Magnetic moments of CaCo2B2O7 (R3c)

The starting structure is that of CaAl2B2O7 (R-3c), with Al replaced by Co.

Method
VASP relaxed the atoms and the lattice in PBE+U, with PBE PAW potentials (B, O, Ca_pv, Co), a 520 eV cutoff, Gaussian smearing of 0.05 eV, U = 3.32 eV on Co d and 5×5×5 k-points along the computed cell's own vectors. r2SCAN was run once at that geometry, with no U, from the same starting spins. The spins are collinear and spin–orbit coupling is left out, so no moment has an orbital part. An atom's moment is the part within a sphere round it, so the atoms' moments needn't add up to the cell's. In a test, such moments on V to Ni lay typically 0.2 to 0.4 μB from measured ordered moments. In a test, a search of spin orders like the one below ended with antiparallel spins for three in four known antiferromagnets, and with parallel ones for seven in eight ferromagnets.

Computing times, on virtual CPUs of a shared Intel Xeon server
Method | k-points | Work | Runs | Total CPU time
PBE+U (VASP) | 5×5×5 | 1 cell of 24 atoms, relaxed | 14 | 13 h
r2SCAN (VASP) | 5×5×5 | 1 cell of 24 atoms, fixed geometry | 1 | 2.8 h
A total includes any relaxation, mostly from another method's geometry, and further runs for band edges, spin states, other properties or references, whose cells and meshes can differ.

The PBE+U formation energy is against the pure elements, each relaxed by the same method but with no U on Co. It includes the fitted corrections of Wang et al. (2021) that the Materials Project uses: −0.687 eV for each O and −1.638 eV for each Co. In a test on known compounds, such values lay typically 0.05 eV per atom from measured enthalpies, and over 0.18 in one case of ten. It doesn't show whether the crystal is stable against other compounds.

Structure
The crystal is trigonal (R3c). Its 24-atom cell in POSCAR format:
CaCo2B2O7
1.0
-4.9821 0 0
2.491 -4.3146 0
2.491 1.4382 15.8762
B O Ca Co
4 14 2 4
Direct
0.7314 0.3657 0.0971
0.2705 0.1352 0.4057
0.2705 0.6352 0.9057
0.7314 0.8657 0.5971
0.463 0.8855 0.5944
0.463 0.0775 0.0944
0.5421 0.9207 0.9083
0.9876 0.8662 0.4083
0.5421 0.1214 0.4083
0.7089 0.5775 0.5944
0.0169 0.3855 0.0944
0.9876 0.6214 0.9083
0.7089 0.6314 0.0944
0.2869 0.4207 0.4083
0.0169 0.1314 0.5944
0.4975 0.7488 0.2463
0.2869 0.3662 0.9083
0.4975 0.2488 0.7463
0.9972 0.9986 0.9958
0.9972 0.4986 0.4958
0.4249 0.7124 0.1373
0.4249 0.2124 0.6373
0.5732 0.2866 0.8598
0.5732 0.7866 0.3598

Spin moments in μB, in the same order of atoms:
PBE+U: 0.02 −0.01 −0.01 0.02 0.17 0.17 −0.01 −0.01 −0.01 0.17 0.17 −0.01 0.17 −0.01 0.17 0.57 −0.01 0.57 0.01 0.01 3.04 3.04 −2.29 −2.29
r2SCAN: 0.01 −0.01 −0.01 0.01 0.18 0.18 −0.12 −0.12 −0.12 0.18 0.18 −0.12 0.18 −0.12 0.18 0.26 −0.12 0.26 0.00 0.00 2.96 2.96 −2.76 −2.76

Results
Property | Method and value
Net spin moment of the 24-atom cell | PBE+U gives 4.00 μB, r2SCAN gives 1.40 μB
Formation energy | PBE+U gives −2.271 eV/atom
Volume | PBE+U gives 14.22 Å³ per atom

In PBE+U the state given has antiparallel spins that don't cancel, and a gap at the computed k-points. Its spins started with sizes of 0.6 μB on Co. The crystal was first relaxed from a start with parallel spins, and two other patterns of signs were then tried at that geometry. The lower lay 58 meV per atom of Co below the first state, so it was relaxed in its turn and is the one given. The first had antiparallel spins that don't cancel, with a net moment of 8.00 μB for this cell. An order that wasn't tried may lie lower. The relaxation kept the symmetry of the atoms and their starting spins. Any distortions of under 0.02 Å were then averaged out. The crystal started in the space group R-3c and ended in R3c. That change may belong to this one state at 0 K, and need not be seen in a sample. r2SCAN reached another spin state than PBE+U did.